Relaxed structures from a DFT study of interstitial As in ZrO2 (P42/nmc)

They can include metastable forms and reference structures, such as a clean host or a free molecule. Learned potentials proposed many of the starting structures, and made any amorphous part.

A periodic cell (AsO40Zr20, charge +3), relaxed in HSE06:
61
Lattice="3.6008 7.2017 -5.2272 3.6008 7.2017 5.2272 7.2017 -3.6008 -5.2272" pbc="T T T"
O 9.823 2.699 -8.02
O 8.102 4.538 -7.69
Zr 9.837 4.549 -6.6
Zr 6.283 4.591 -6.608
O 6.171 2.737 -5.484
O 6.398 6.318 -5.458
O 10.011 6.327 -5.477
O 9.96 2.779 -5.417
O 13.619 10.026 -5.394
O 8.066 1.022 -5.084
O 8.075 4.481 -5.081
O 4.539 4.676 -5.085
O 11.687 8.276 -5.091
O 7.85 8.149 -4.653
O 4.893 8.187 -4.606
Zr 4.553 2.999 -4.053
Zr 11.616 6.554 -4.036
Zr 8.192 -0.648 -3.877
Zr 7.968 2.751 -3.947
Zr 8.069 6.158 -3.877
Zr 11.682 9.968 -3.904
Zr 4.456 6.328 -3.756
Zr 8.101 10.084 -3.813
O 6.482 -1.224 -2.975
O 6.21 2.668 -2.854
O 2.708 2.854 -2.896
O 6.326 6.213 -2.91
O 9.918 6.265 -2.881
O 9.717 2.65 -2.819
O 6.273 9.922 -2.757
O 9.917 9.982 -2.828
O 8.066 4.478 -2.47
O 11.686 8.101 -2.473
O 8.018 0.9 -2.426
O 4.474 4.562 -2.432
O 8.024 11.755 -2.412
O 4.624 0.389 -2.185
O 8.143 8.173 -2.125
O 4.525 7.795 -2.001
Zr 9.813 4.504 -1.375
Zr 9.967 8.134 -1.365
Zr 6.302 0.993 -1.315
Zr 2.711 4.581 -1.316
Zr 6.273 4.572 -1.288
Zr 6.27 11.828 -1.269
Zr 6.337 8.176 -1.172
As 2.749 0.972 -0.358
O 6.609 6.293 -0.406
O 9.867 6.33 -0.272
O 6.115 2.687 -0.219
O 6.287 10.087 -0.226
O 2.729 2.902 -0.064
O 8.099 4.393 0.12
O 4.538 4.591 0.179
O 4.919 8.14 0.67
O 7.761 8.189 0.689
Zr 8.281 6.136 1.21
Zr 4.235 6.24 1.333
O 6.264 6.017 2.078
Zr 6.341 8.025 2.358
O 4.427 7.781 3.066

A periodic cell (AsO40Zr20, charge +2, net moment 1 μB), relaxed in HSE06:
61
Lattice="3.6008 7.2017 -5.2272 3.6008 7.2017 5.2272 7.2017 -3.6008 -5.2272" pbc="T T T"
O 9.968 2.737 -8.119
O 8.161 4.609 -7.596
Zr 9.949 4.475 -6.566
Zr 6.38 4.49 -6.501
O 9.942 2.681 -5.517
O 6.295 6.315 -5.514
O 9.769 6.295 -5.489
O 13.457 9.778 -5.532
O 6.241 2.689 -5.446
O 8.054 0.95 -5.078
O 8.095 4.386 -5.039
O 4.507 4.473 -5.029
O 11.614 8.075 -5.048
O 7.911 8.161 -4.571
Zr 7.904 -0.839 -4.083
Zr 4.491 6.197 -4.015
Zr 11.838 9.832 -3.996
Zr 8.138 2.63 -3.927
Zr 4.561 2.695 -3.881
Zr 8.213 6.037 -3.944
Zr 11.715 6.335 -3.926
Zr 8.455 10.108 -3.87
As 6.388 8.289 -3.558
O 6.392 10.086 -3.212
O 2.698 2.66 -2.971
O 6.249 -0.772 -2.902
O 9.924 2.623 -2.89
O 6.35 6.099 -2.912
O 9.887 6.375 -2.866
O 6.372 2.674 -2.843
O 10.124 9.978 -2.805
O 8.15 0.843 -2.459
O 11.763 8.095 -2.46
O 4.506 4.437 -2.413
O 8.149 4.46 -2.431
O 8.204 11.688 -2.405
O 4.533 8.312 -2.251
O 4.524 1.043 -2.126
O 8.127 8.444 -2.08
Zr 2.663 0.888 -1.438
Zr 6.414 0.859 -1.374
Zr 6.315 4.447 -1.377
Zr 6.359 11.674 -1.396
Zr 2.72 4.456 -1.336
Zr 9.914 4.478 -1.282
Zr 9.991 8.148 -1.35
Zr 6.331 8.062 -0.967
O 2.383 2.652 -0.463
O 9.831 6.37 -0.286
O 6.235 9.961 -0.308
O 6.258 2.664 -0.228
O 6.301 6.178 -0.22
O 8.137 4.434 0.204
O 4.464 4.488 0.182
O 0.488 0.841 0.289
O 4.51 8.096 0.299
O 7.93 8.074 0.481
Zr 8.071 6.183 1.307
Zr 4.484 6.291 1.289
O 6.297 6.355 2.338
O 4.444 8.089 2.843

A periodic cell (AsO40Zr20, charge +1), relaxed in HSE06:
61
Lattice="3.6008 7.2017 -5.2272 3.6008 7.2017 5.2272 7.2017 -3.6008 -5.2272" pbc="T T T"
O 9.974 2.736 -8.143
O 8.182 4.652 -7.601
Zr 9.952 4.47 -6.562
Zr 6.398 4.457 -6.514
O 6.286 6.296 -5.594
O 13.427 9.752 -5.573
O 9.964 2.67 -5.543
O 9.757 6.29 -5.503
O 6.329 2.71 -5.395
O 8.077 0.926 -5.051
O 8.143 4.375 -5.062
O 4.518 4.453 -5.064
O 11.553 8.069 -5.01
O 7.566 -2.768 -4.94
O 7.871 8.115 -4.488
Zr 7.971 -0.907 -4.085
Zr 4.478 6.209 -4.083
Zr 8.196 6.025 -3.976
Zr 11.837 9.823 -4.015
Zr 8.127 2.617 -3.923
Zr 4.567 2.717 -3.854
Zr 11.703 6.327 -3.906
Zr 8.434 10.047 -3.828
As 6.295 8.181 -3.425
O 6.364 10.079 -3.188
O 6.292 5.936 -3.061
O 2.693 2.636 -2.966
O 6.27 -0.734 -2.928
O 9.949 2.643 -2.924
O 9.852 6.386 -2.867
O 6.371 2.673 -2.826
O 10.162 10.028 -2.818
O 8.166 0.889 -2.435
O 4.471 4.384 -2.397
O 8.137 4.45 -2.44
O 11.772 8.095 -2.45
O 8.226 11.704 -2.424
O 4.531 8.361 -2.222
O 4.532 1.073 -2.081
O 8.24 8.687 -1.952
Zr 2.678 0.885 -1.432
Zr 6.427 0.855 -1.369
Zr 6.293 4.435 -1.378
Zr 6.389 11.665 -1.443
Zr 2.715 4.441 -1.321
Zr 9.894 4.483 -1.319
Zr 10.013 8.148 -1.315
Zr 6.387 8.147 -0.923
O 2.36 2.638 -0.464
O 6.311 6.206 -0.309
O 9.795 6.37 -0.299
O 6.202 10.022 -0.259
O 6.227 2.647 -0.22
O 8.106 4.421 0.188
O 4.473 4.464 0.196
O 4.499 8.106 0.314
O 7.962 8.095 0.521
Zr 8.109 6.175 1.283
Zr 4.508 6.278 1.255
O 6.314 6.402 2.266
O 4.442 8.116 2.86

A periodic cell (AsO40Zr20, net moment 1 μB), relaxed in HSE06:
61
Lattice="3.6008 7.2017 -5.2272 3.6008 7.2017 5.2272 7.2017 -3.6008 -5.2272" pbc="T T T"
O 9.857 2.759 -8.159
O 8.172 4.71 -7.577
Zr 10.016 4.492 -6.586
Zr 6.439 4.387 -6.459
O 6.487 6.267 -5.724
O 10.077 2.69 -5.612
O 13.363 9.847 -5.546
O 9.817 6.234 -5.417
O 6.336 2.679 -5.297
O 8.21 4.27 -5.061
O 4.464 4.477 -5.149
O 8.136 0.892 -4.915
O 11.377 8.14 -4.77
O 8.185 8.124 -4.505
Zr 8.205 -1.049 -4.082
Zr 11.75 10.002 -4.061
Zr 8.165 5.953 -4
Zr 4.372 6.212 -4.03
Zr 4.503 2.784 -3.925
Zr 11.632 6.34 -3.883
Zr 4.676 -0.86 -3.753
Zr 8.016 2.58 -3.76
Zr 8.379 10.084 -3.756
As 6.53 7.924 -3.565
O 6.177 5.499 -3.299
O 6.331 10.375 -3.083
O 9.953 2.593 -2.989
O 6.521 -0.882 -2.802
O 6.186 2.633 -2.767
O 9.705 6.391 -2.729
O 10.177 9.991 -2.746
O 8.351 11.824 -2.456
O 4.286 4.362 -2.436
O 8.109 4.359 -2.396
O 4.629 8.007 -2.422
O 11.731 7.909 -2.273
O 8.089 1.138 -2.165
O 4.551 0.735 -2.127
O 8.205 8.901 -1.897
Zr 2.576 0.834 -1.558
Zr 6.461 11.76 -1.508
Zr 6.169 4.482 -1.426
Zr 9.83 4.591 -1.278
Zr 6.361 0.908 -1.182
Zr 2.657 4.469 -1.234
Zr 9.963 8.135 -1.244
Zr 6.375 8.242 -1.01
O 6.131 6.295 -0.586
O 2.531 2.592 -0.46
O 6.068 10.115 -0.29
O 6.26 2.767 -0.177
O 9.897 6.366 -0.162
O 0.64 0.775 0.081
O 4.479 4.462 0.178
O 8.092 4.615 0.232
O 4.488 8.169 0.197
O 7.995 8.108 0.421
Zr 4.489 6.311 1.143
O 6.3 6.573 2.049
O 6.291 9.634 2.175
O 4.32 8.158 2.762

A periodic cell (AsO40Zr20, charge -1), relaxed in HSE06:
61
Lattice="3.6008 7.2017 -5.2272 3.6008 7.2017 5.2272 7.2017 -3.6008 -5.2272" pbc="T T T"
O 9.947 2.575 -8.209
O 8.337 4.56 -7.615
Zr 6.497 4.523 -6.668
Zr 10.035 4.333 -6.465
O 8.017 -1.578 -5.759
O 9.813 6.233 -5.686
O 9.995 2.563 -5.551
O 6.181 2.767 -5.467
O 6.2 6.268 -5.364
O 8.045 1.012 -5.084
O 8.102 4.448 -5.047
O 11.605 7.967 -5.002
O 8.059 8.031 -4.927
O 4.249 4.455 -4.803
As 7.244 -2.708 -4.493
Zr 8.167 6.235 -4.005
Zr 11.767 6.258 -3.962
Zr 11.739 9.792 -4.032
Zr 8.074 2.752 -3.863
Zr 8.208 9.867 -3.903
Zr 8.32 -0.556 -3.84
Zr 4.497 2.628 -3.843
Zr 4.786 5.987 -3.666
O 6.354 -0.395 -3.103
O 9.943 6.108 -3.067
O 9.933 2.751 -3.041
O 6.292 2.659 -2.858
O 2.643 2.722 -2.784
O 6.398 9.926 -2.767
O 10.008 10.016 -2.835
O 6.529 6.238 -2.731
O 8.208 0.986 -2.383
O 8.053 4.374 -2.435
O 11.619 8.077 -2.417
O 8.193 8.205 -2.387
O 4.417 1.06 -2.255
O 4.541 4.471 -2.193
O 8.161 11.79 -2.208
O 4.632 7.846 -2.124
Zr 9.915 4.47 -1.604
Zr 6.307 0.852 -1.386
Zr 2.591 4.465 -1.396
Zr 6.453 8.075 -1.261
Zr 2.703 0.978 -1.197
Zr 9.873 8.152 -1.246
Zr 6.374 11.665 -1.233
Zr 6.357 4.458 -1.124
O 9.228 6.322 -0.656
O 9.439 2.63 -0.537
O 6.271 2.569 -0.241
O 6.292 6.357 -0.189
O 6.235 9.835 -0.202
O 2.987 2.849 -0.135
O 7.801 4.41 0.343
O 8.048 8.149 0.322
O 4.817 4.477 0.446
O 4.385 8.076 0.357
Zr 8.219 6.199 1.21
Zr 4.655 6.275 1.371
O 6.484 6.184 2.4
O 4.646 7.802 2.857

A periodic cell (AsO40Zr20, charge -2, net moment 1 μB), relaxed in HSE06:
61
Lattice="3.6008 7.2017 -5.2272 3.6008 7.2017 5.2272 7.2017 -3.6008 -5.2272" pbc="T T T"
O 9.898 2.776 -8.185
O 8.162 4.767 -7.375
Zr 10.016 4.466 -6.627
Zr 6.356 4.556 -6.494
Zr 9.957 7.973 -6.373
O 10.131 2.728 -5.617
O 6.088 2.719 -5.478
O 6.177 6.348 -5.523
O 9.938 6.058 -5.359
O 8.072 1.14 -5.089
O 4.384 4.683 -5.061
O 11.854 7.886 -5.101
O 7.497 -2.721 -4.805
O 7.933 4.459 -4.848
O 9.223 8.043 -4.395
As 6.623 8.298 -4.328
Zr 8.097 -0.814 -4.059
Zr 4.405 2.858 -4.131
Zr 11.818 9.751 -4.13
Zr 11.561 6.256 -3.875
Zr 4.646 6.428 -3.875
Zr 7.949 2.716 -3.775
Zr 8.201 6.263 -3.821
Zr 8.431 9.978 -3.815
Zr 4.593 -0.909 -3.721
O 6.34 10.345 -3.232
O 9.855 2.434 -3.116
O 6.117 2.694 -2.862
O 6.421 -0.911 -2.766
O 6.361 6.087 -2.725
O 10.181 10.043 -2.745
O 9.912 6.24 -2.634
O 11.744 8.118 -2.578
O 4.378 4.487 -2.503
O 8.239 11.709 -2.452
O 8 0.946 -2.405
O 8.079 4.373 -2.267
O 4.636 8.08 -2.264
O 4.532 0.686 -1.95
O 8.188 8.191 -2.041
Zr 2.56 0.925 -1.609
Zr 6.306 11.705 -1.51
Zr 6.135 4.423 -1.398
Zr 2.655 4.552 -1.362
Zr 10.068 8.191 -1.361
Zr 9.78 4.648 -1.111
Zr 6.386 7.934 -1.107
O 1.875 2.778 -0.773
O 6.559 9.895 -0.57
O 9.588 2.67 -0.514
O 6.497 2.739 -0.262
O 6.16 6.101 -0.208
O 9.788 6.546 -0.124
O 4.398 4.267 0.065
O 4.705 8.111 0.334
O 8.219 4.554 0.442
O 7.777 8.06 0.597
Zr 4.475 6.238 1.262
O 6.265 9.738 2.146
O 6.274 6.331 2.342
O 4.276 7.895 2.837

A periodic cell (AsO40Zr20, charge -3), relaxed in HSE06:
61
Lattice="3.6008 7.2017 -5.2272 3.6008 7.2017 5.2272 7.2017 -3.6008 -5.2272" pbc="T T T"
O 9.794 2.641 -8.085
O 8.148 4.625 -7.572
Zr 9.885 4.434 -6.529
Zr 6.374 4.461 -6.539
O 6.556 6.256 -5.726
O 13.356 9.865 -5.555
O 6.19 2.736 -5.464
O 9.981 2.675 -5.455
O 10.022 6.129 -5.441
O 4.456 4.591 -5.055
O 8.025 1.071 -5.037
O 8.147 4.401 -4.99
O 11.723 8.013 -4.979
O 7.439 -2.669 -4.728
O 8.858 8.062 -4.647
Zr 11.731 9.86 -4.069
Zr 8.121 -0.758 -4.038
Zr 4.484 2.805 -4.012
Zr 8.085 6.22 -3.983
Zr 4.437 6.346 -3.863
Zr 11.604 6.268 -3.867
As 6.338 8.182 -3.93
Zr 8.1 2.718 -3.784
Zr 8.252 9.912 -3.825
O 6.279 5.668 -3.086
O 6.222 2.713 -2.907
O 9.96 2.685 -2.914
O 6.425 -0.895 -2.788
O 9.82 6.265 -2.775
O 10.069 9.976 -2.825
O 4.336 4.373 -2.412
O 11.686 8.031 -2.443
O 8.276 11.792 -2.409
O 8.054 1.051 -2.336
O 8.124 4.348 -2.296
O 4.563 0.847 -2.13
O 4.471 7.652 -2.063
O 8.177 8.458 -2.042
Zr 2.668 0.903 -1.462
Zr 6.209 4.438 -1.417
Zr 6.36 11.75 -1.449
Zr 2.641 4.564 -1.33
Zr 9.984 8.168 -1.316
Zr 6.358 0.819 -1.186
Zr 9.846 4.573 -1.194
Zr 6.32 8.062 -1.162
O 2.189 2.768 -0.637
O 6.312 9.945 -0.496
O 6.296 6.198 -0.379
O 6.458 2.731 -0.294
O 9.798 6.475 -0.213
O 4.508 4.393 0.143
O 8.153 4.552 0.321
O 4.658 8.068 0.413
O 7.925 8.11 0.466
Zr 4.523 6.204 1.244
Zr 8.207 6.305 1.39
O 2.742 3.475 2
O 6.28 9.711 2.137
O 6.323 6.437 2.2
O 4.416 8.073 2.993

A periodic cell (AsO40Zr20, charge -1), relaxed in HSE06:
61
Lattice="3.6008 7.2017 -5.2272 3.6008 7.2017 5.2272 7.2017 -3.6008 -5.2272" pbc="T T T"
Zr 11.756 6.387 -7.971
O 9.744 2.493 -7.899
O 8.393 4.631 -7.709
Zr 6.561 4.543 -6.63
Zr 9.998 4.087 -6.345
O 10.39 6.229 -6.122
O 13.709 10.144 -5.376
O 7.977 1.255 -5.254
O 6.094 2.897 -5.296
As 7.901 -1.557 -5.167
O 8.205 7.701 -5.154
O 8.366 4.341 -5.082
O 6.215 5.589 -4.938
O 11.943 8.201 -4.909
O 5.478 7.832 -4.816
Zr 11.622 6.337 -4.176
Zr 8.104 9.699 -4.072
Zr 11.688 9.915 -3.919
Zr 7.99 2.672 -3.816
Zr 4.523 2.757 -3.781
Zr 4.472 6.158 -3.83
Zr 7.858 6.177 -3.784
O 9.833 5.903 -3.351
O 6.288 -0.219 -3.302
O 9.824 2.721 -2.841
O 6.239 2.705 -2.706
O 9.961 10.009 -2.692
O 4.41 1.033 -2.502
O 6.236 6.27 -2.513
O 11.384 7.874 -2.477
O 8.001 8.156 -2.547
O 7.912 4.452 -2.438
O 4.442 7.938 -2.382
O 4.463 4.489 -2.265
O 8.077 1.161 -2.186
O 8.245 12.073 -1.984
Zr 2.669 0.985 -1.475
Zr 9.807 4.542 -1.542
Zr 6.084 0.909 -1.401
Zr 2.381 4.299 -1.363
Zr 6.339 7.891 -1.162
Zr 9.779 8.358 -1.226
Zr 6.388 11.919 -1.226
Zr 6.2 4.431 -1.116
O 5.83 9.866 -0.865
O 9.225 6.475 -0.764
O 3.464 2.727 -0.583
O 3.079 5.924 -0.165
O 6.334 2.507 -0.136
O 6.352 6.265 -0.014
O 8.044 4.416 0.191
O 7.872 8.319 0.185
O 4.529 7.967 0.266
O 7.477 11.587 0.511
O 5.051 4.391 0.664
Zr 8.164 6.274 1.198
Zr 4.548 6.189 1.466
O 2.864 3.291 2.029
O 6.127 9.852 2.234
O 6.51 6.306 2.56
O 4.494 7.837 2.844

A periodic cell (AsO40Zr20, charge -3), relaxed in HSE06:
61
Lattice="3.6008 7.2017 -5.2272 3.6008 7.2017 5.2272 7.2017 -3.6008 -5.2272" pbc="T T T"
O 10.051 4.165 -9.004
O 9.469 1.92 -8.2
O 8.039 4.515 -7.711
O 11.669 5.338 -7.119
Zr 9.851 4.637 -6.604
Zr 6.441 4.264 -6.435
O 6.968 6.197 -6.05
O 10.337 2.795 -5.969
O 13.421 9.779 -5.561
O 6.296 2.518 -5.333
O 9.821 6.227 -5.324
O 6.454 -0.77 -5.191
O 4.688 4.605 -5.232
O 8.26 4.267 -5.039
O 8.459 8.2 -5.011
O 8.528 1 -4.776
O 11.405 8.071 -4.693
Zr 7.951 6.396 -4.151
As 5.554 7.873 -4.242
Zr 8.209 9.943 -4.052
Zr 11.721 10.134 -4.035
Zr 4.446 2.606 -3.899
Zr 4.079 5.904 -3.83
Zr 8.029 -0.676 -3.656
Zr 8.112 2.711 -3.723
Zr 11.406 6.308 -3.683
O 6.427 5.41 -3.317
O 10.114 2.495 -3.149
O 6.491 10.245 -2.978
O 6.313 2.621 -2.776
O 9.552 6.194 -2.677
O 10.037 9.728 -2.741
O 6.217 -0.606 -2.625
O 8.503 11.76 -2.562
O 4.54 1.059 -2.465
O 4.399 4.294 -2.485
O 7.989 8.135 -2.485
O 8.238 0.965 -2.171
O 8.309 4.021 -2.115
O 11.522 7.51 -1.922
Zr 6.692 11.777 -1.582
Zr 2.729 0.883 -1.527
Zr 6.327 4.503 -1.479
Zr 9.693 8.034 -1.365
Zr 2.623 4.403 -1.271
Zr 6.266 8.349 -1.34
Zr 6.428 0.942 -1.121
Zr 9.871 4.591 -0.949
O 5.949 6.431 -0.865
O 3.099 2.642 -0.47
O 6.624 10.085 -0.355
O 6.467 2.826 -0.193
O 4.624 4.478 0.084
O 7.886 4.844 0.136
O 8.003 7.995 0.129
O 4.619 8.25 0.46
Zr 4.586 6.309 0.971
Zr 8.202 6.4 1.429
O 6.304 6.683 1.953
O 6.189 9.765 2.2
O 4.348 8.182 3.2

A periodic cell (AsO40Zr20, charge +5), relaxed in DD-RSH-CAM:
61
Lattice="3.6008 7.2017 -5.2272 3.6008 7.2017 5.2272 7.2017 -3.6008 -5.2272" pbc="T T T"
Zr 11.712 6.272 -8.267
O 9.842 2.6 -8.083
O 7.965 4.455 -7.687
O 8.103 0.356 -7.093
Zr 9.72 4.462 -6.468
Zr 6.316 4.44 -6.447
As 8.11 -0.934 -5.81
O 6.424 2.6 -5.451
O 9.734 2.577 -5.461
O 6.189 6.313 -5.487
O 9.996 6.281 -5.54
O 13.65 9.949 -5.456
O 4.521 4.411 -5.064
O 8.102 8.115 -5.084
O 8.077 4.496 -5.048
O 11.63 8.161 -4.69
O 8.072 0.425 -4.62
Zr 8.065 6.303 -3.963
Zr 11.718 10.029 -4.01
Zr 4.582 2.631 -3.933
Zr 8.101 2.626 -3.915
Zr 4.521 6.298 -3.929
Zr 11.702 6.272 -3.932
Zr 8.181 9.874 -3.906
O 2.822 2.668 -3.023
O 9.781 6.27 -2.98
O 6.31 6.318 -2.869
O 9.959 9.684 -2.853
O 6.146 -1.078 -2.791
O 6.31 2.628 -2.835
O 9.974 2.72 -2.844
O 6.484 10.036 -2.82
O 4.639 0.848 -2.462
O 8.019 4.375 -2.539
O 4.599 4.561 -2.548
O 7.982 8.101 -2.472
O 8.268 11.709 -2.47
O 8.15 0.948 -2.108
O 4.463 7.99 -2.119
Zr 2.926 4.583 -1.456
Zr 2.951 0.785 -1.43
Zr 9.681 4.362 -1.449
Zr 6.308 4.48 -1.391
Zr 9.658 8.144 -1.428
Zr 6.52 11.687 -1.281
Zr 6.311 0.974 -1.159
Zr 6.315 7.98 -1.199
O 2.679 2.685 -0.504
O 9.937 6.256 -0.476
O 6.085 9.868 -0.374
O 6.331 2.776 -0.202
O 6.263 6.196 -0.224
O 4.434 4.413 0.071
O 8.171 4.545 0.08
O 8.096 8.048 0.135
O 4.44 7.988 0.512
O 0.955 1.308 0.603
Zr 4.499 6.128 1.206
Zr 8.053 6.288 1.332
O 6.256 6.51 2.322
O 4.506 8.58 3.36

A periodic cell (AsO40Zr20, charge +4, net moment 1 μB), relaxed in DD-RSH-CAM:
61
Lattice="3.6008 7.2017 -5.2272 3.6008 7.2017 5.2272 7.2017 -3.6008 -5.2272" pbc="T T T"
O 9.842 2.644 -8.051
O 8.147 4.539 -7.708
Zr 6.304 4.533 -6.627
Zr 9.825 4.569 -6.559
O 6.193 2.685 -5.51
O 9.99 2.776 -5.483
O 6.378 6.325 -5.466
O 9.947 6.355 -5.446
O 13.613 10 -5.421
O 8.142 0.984 -5.089
O 8.062 4.48 -5.073
O 4.586 4.631 -5.099
O 11.712 8.249 -5.13
O 4.867 8.139 -4.518
O 7.75 8.119 -4.529
Zr 4.612 2.934 -4.066
Zr 11.576 6.562 -4.035
Zr 8.154 -0.669 -3.857
Zr 8.096 2.733 -3.948
Zr 11.698 9.939 -3.947
Zr 8.071 6.133 -3.834
Zr 4.448 6.247 -3.772
Zr 8.137 10.035 -3.815
O 2.696 2.924 -3.02
O 6.368 -0.896 -2.86
O 6.292 2.654 -2.907
O 9.88 2.77 -2.883
O 6.306 6.242 -2.874
O 9.898 6.262 -2.858
O 6.301 9.952 -2.855
O 9.933 9.997 -2.845
O 8.143 0.967 -2.468
O 4.503 4.506 -2.457
O 8.059 4.47 -2.454
O 11.65 8.108 -2.499
O 8.08 11.749 -2.458
O 4.495 0.798 -1.982
O 4.469 7.981 -2.03
O 8.139 8.126 -2.044
Zr 6.375 0.978 -1.389
Zr 2.687 4.541 -1.39
Zr 9.828 4.483 -1.378
Zr 6.265 4.511 -1.321
Zr 9.98 8.086 -1.341
Zr 6.331 11.788 -1.313
Zr 6.303 8.13 -1.179
As 2.703 0.913 -0.253
O 6.249 6.233 -0.329
O 6.333 10.042 -0.315
O 2.639 2.728 -0.232
O 6.161 2.665 -0.228
O 9.888 6.301 -0.214
O 4.397 4.449 0.133
O 8.083 4.437 0.117
O 7.734 8.105 0.715
O 4.869 8.162 0.731
Zr 4.366 6.145 1.19
Zr 8.257 6.117 1.231
O 6.305 6.093 2.169
Zr 6.308 8.113 2.392
O 4.534 8.034 3.28

A periodic cell (AsO40Zr20, charge +3), relaxed in DD-RSH-CAM:
61
Lattice="3.6008 7.2017 -5.2272 3.6008 7.2017 5.2272 7.2017 -3.6008 -5.2272" pbc="T T T"
O 9.825 2.699 -8.028
O 8.097 4.539 -7.683
Zr 9.842 4.548 -6.612
Zr 6.285 4.593 -6.607
O 6.17 2.741 -5.492
O 6.409 6.318 -5.457
O 10.026 6.33 -5.496
O 9.97 2.773 -5.431
O 13.62 10.028 -5.41
O 8.059 1.017 -5.071
O 8.085 4.478 -5.072
O 4.539 4.676 -5.071
O 11.69 8.28 -5.084
O 7.825 8.146 -4.627
O 4.912 8.179 -4.592
Zr 4.554 2.996 -4.053
Zr 7.975 2.75 -3.95
Zr 11.615 6.559 -4.036
Zr 8.199 -0.653 -3.869
Zr 8.059 6.146 -3.873
Zr 11.685 9.969 -3.9
Zr 8.101 10.089 -3.817
Zr 4.454 6.323 -3.749
O 6.478 -1.235 -2.999
O 6.217 2.676 -2.874
O 2.708 2.853 -2.911
O 6.319 6.191 -2.915
O 9.911 6.279 -2.901
O 9.723 2.642 -2.836
O 6.281 9.933 -2.764
O 9.914 9.983 -2.842
O 8.069 4.478 -2.463
O 11.685 8.101 -2.465
O 8.023 0.894 -2.422
O 4.469 4.559 -2.421
O 8.033 11.756 -2.406
O 4.629 0.402 -2.19
O 8.138 8.177 -2.1
O 4.531 7.8 -1.996
Zr 9.811 4.501 -1.384
Zr 9.965 8.135 -1.366
Zr 6.309 0.995 -1.328
Zr 2.707 4.574 -1.314
Zr 6.272 4.575 -1.288
Zr 6.275 11.828 -1.274
Zr 6.338 8.178 -1.155
O 6.6 6.292 -0.404
As 2.751 0.963 -0.346
O 9.846 6.326 -0.289
O 6.103 2.682 -0.239
O 6.288 10.093 -0.233
O 2.724 2.897 -0.064
O 8.093 4.392 0.129
O 4.538 4.59 0.191
O 4.925 8.144 0.685
O 7.745 8.189 0.703
Zr 8.273 6.134 1.21
Zr 4.24 6.241 1.329
O 6.264 6.037 2.087
Zr 6.339 8.036 2.375
O 4.422 7.791 3.058

A periodic cell (AsO40Zr20, charge +2, net moment 1 μB), relaxed in DD-RSH-CAM:
61
Lattice="3.6008 7.2017 -5.2272 3.6008 7.2017 5.2272 7.2017 -3.6008 -5.2272" pbc="T T T"
O 9.967 2.728 -8.132
O 8.158 4.621 -7.586
Zr 9.943 4.473 -6.57
Zr 6.38 4.488 -6.5
O 6.236 2.685 -5.458
O 9.943 2.684 -5.527
O 6.287 6.322 -5.536
O 9.763 6.292 -5.502
O 13.448 9.779 -5.547
O 8.053 0.947 -5.069
O 8.09 4.379 -5.032
O 4.512 4.481 -5.015
O 11.6 8.079 -5.035
O 7.905 8.157 -4.545
Zr 7.905 -0.842 -4.083
Zr 4.501 6.208 -4.01
Zr 11.842 9.832 -3.996
Zr 8.141 2.623 -3.927
Zr 4.564 2.704 -3.878
Zr 8.219 6.02 -3.941
Zr 11.718 6.345 -3.923
Zr 8.461 10.12 -3.874
As 6.407 8.29 -3.554
O 6.402 10.067 -3.221
O 2.697 2.659 -2.977
O 6.248 -0.755 -2.919
O 9.928 2.616 -2.904
O 6.377 2.668 -2.854
O 6.351 6.054 -2.946
O 9.89 6.37 -2.875
O 10.125 9.977 -2.818
O 8.162 0.841 -2.45
O 11.767 8.093 -2.451
O 4.5 4.421 -2.395
O 8.162 4.453 -2.422
O 8.207 11.682 -2.395
O 4.519 8.312 -2.234
O 4.527 1.049 -2.105
O 8.122 8.427 -2.061
Zr 2.664 0.891 -1.451
Zr 6.422 0.857 -1.383
Zr 6.319 4.45 -1.389
Zr 9.995 8.152 -1.354
Zr 6.367 11.685 -1.4
Zr 2.719 4.454 -1.331
Zr 9.912 4.483 -1.276
Zr 6.326 8.079 -0.954
O 2.382 2.648 -0.468
O 9.83 6.376 -0.295
O 6.23 9.975 -0.312
O 6.248 2.667 -0.241
O 6.305 6.184 -0.245
O 8.135 4.434 0.213
O 4.469 4.493 0.194
O 0.478 0.844 0.308
O 4.512 8.103 0.317
O 7.914 8.079 0.504
Zr 8.067 6.184 1.307
Zr 4.484 6.295 1.288
O 6.295 6.361 2.319
O 4.439 8.085 2.857

A periodic cell (AsO40Zr20, charge +1), relaxed in DD-RSH-CAM:
61
Lattice="3.6008 7.2017 -5.2272 3.6008 7.2017 5.2272 7.2017 -3.6008 -5.2272" pbc="T T T"
O 9.976 2.73 -8.16
O 8.183 4.67 -7.589
Zr 9.952 4.471 -6.564
Zr 6.402 4.451 -6.512
O 9.97 2.671 -5.559
O 6.273 6.301 -5.618
O 13.421 9.752 -5.583
O 9.754 6.291 -5.51
O 6.338 2.704 -5.4
O 8.143 4.369 -5.055
O 4.52 4.452 -5.054
O 8.081 0.919 -5.042
O 11.533 8.076 -4.994
O 7.56 -2.764 -4.939
O 7.859 8.105 -4.448
Zr 7.97 -0.917 -4.081
Zr 4.484 6.218 -4.094
Zr 8.205 6.006 -3.97
Zr 11.84 9.825 -4.014
Zr 8.128 2.61 -3.923
Zr 11.707 6.336 -3.904
Zr 4.569 2.725 -3.847
Zr 8.442 10.051 -3.82
As 6.318 8.182 -3.411
O 6.371 10.049 -3.194
O 6.296 5.892 -3.097
O 2.692 2.632 -2.975
O 6.267 -0.707 -2.946
O 9.953 2.634 -2.938
O 9.855 6.372 -2.871
O 6.376 2.667 -2.833
O 10.168 10.033 -2.826
O 8.173 0.892 -2.424
O 4.468 4.365 -2.376
O 8.149 4.441 -2.43
O 11.777 8.092 -2.438
O 8.23 11.695 -2.416
O 4.516 8.386 -2.215
O 4.53 1.074 -2.062
O 8.247 8.688 -1.939
Zr 2.669 0.89 -1.451
Zr 6.43 0.857 -1.374
Zr 6.293 4.438 -1.388
Zr 6.395 11.675 -1.447
Zr 2.716 4.432 -1.312
Zr 9.892 4.49 -1.311
Zr 10.018 8.155 -1.318
Zr 6.386 8.161 -0.918
O 2.359 2.629 -0.464
O 6.312 6.212 -0.336
O 9.795 6.378 -0.306
O 6.191 10.035 -0.267
O 6.212 2.651 -0.227
O 8.106 4.423 0.197
O 4.476 4.465 0.215
O 4.507 8.112 0.32
O 7.945 8.102 0.533
Zr 4.501 6.282 1.249
Zr 8.107 6.181 1.283
O 6.308 6.41 2.244
O 4.43 8.115 2.864
